Relaxed structures: FeSi

Hydrostatic pressure was applied to FeSi. The atoms and the lattice relaxed at each pressure.

FeSi (P213), at 4 GPa, relaxed in PBE (VASP):
{"group": "P2_13", "cell": {"a": 4.422}, "sites": [["Fe", "4a", 0.1372, 0.1372, 0.1372], ["Si", "4a", 0.1589, 0.3411, 0.6589]]}

FeSi (P213), at 8 GPa, relaxed in PBE (VASP):
{"group": "P2_13", "cell": {"a": 4.398}, "sites": [["Fe", "4a", 0.1378, 0.1378, 0.1378], ["Si", "4a", 0.1586, 0.3414, 0.6586]]}

FeSi (P213), at 12 GPa, relaxed in PBE (VASP):
{"group": "P2_13", "cell": {"a": 4.376}, "sites": [["Fe", "4a", 0.1384, 0.1384, 0.1384], ["Si", "4a", 0.1583, 0.3417, 0.6583]]}

FeSi (P213), at 16 GPa, relaxed in PBE (VASP):
{"group": "P2_13", "cell": {"a": 4.356}, "sites": [["Fe", "4a", 0.1389, 0.1389, 0.1389], ["Si", "4a", 0.1581, 0.3419, 0.6581]]}
